Relaxed structures: TiSi4C5

The amount of N in TiSi4C5 was varied, by putting it in place of one C atom (site 4 of 5) in cells of 30 and 10 atoms. In each cell the atoms and the lattice relaxed.

N substituting for C (site 4 of 5) in TiSi4C5 (R3m), 6.67% N, spin-polarized, relaxed in PBEsol (VASP):
30
Lattice="-4.6399 -2.6787 -0.0003 -4.64 2.6789 -0.0006 1.5455 -0.8923 -12.9946" pbc="T T T"
Si -3.094 -1.786 -12.378
Si -4.641 0.895 -12.378
Si -1.549 0.892 -12.378
C -3.095 -1.785 -10.486
C -4.64 0.896 -10.486
C -1.549 0.892 -10.486
Si -7.732 -0.89 -9.853
Si -4.644 -0.89 -9.854
Si -1.548 -0.895 -9.852
C -7.71 -0.877 -7.98
C -4.667 -0.877 -7.981
C -1.549 -0.921 -7.98
Ti -3.095 0.001 -7.174
Ti -0.001 0.001 -7.174
Ti -6.188 0.001 -7.108
N -6.186 0 -4.953
C -3.093 0 -5.037
C 0 0 -5.036
Si -3.098 -1.783 -4.424
Si -4.635 0.896 -4.424
Si -1.546 0.887 -4.424
C -6.186 -1.776 -2.528
C -3.084 -1.791 -2.528
C -4.648 0.888 -2.528
Si -6.186 0 -1.892
Si -3.093 0 -1.909
Si 0 0 -1.909
C -6.187 0 -0.009
C -3.093 0 -0.019
C 0 0 -0.019

N substituting for C (site 4 of 5) in TiSi4C5 (R3m), 20% N, spin-polarized, relaxed in PBEsol (VASP):
10
Lattice="-3.0739 0 0 -1.5369 -2.6621 0 1.5369 0.8874 12.9657" pbc="T T T"
Si -1.537 -0.887 0.615
C -1.537 -0.887 2.489
Si 0 0 3.143
C 0 0 4.999
Ti -3.074 -1.775 5.851
N -3.074 -1.775 8.051
Si -1.537 -0.887 8.537
C -1.537 -0.887 10.402
Si -3.074 -1.775 11.057
C -3.074 -1.775 12.926
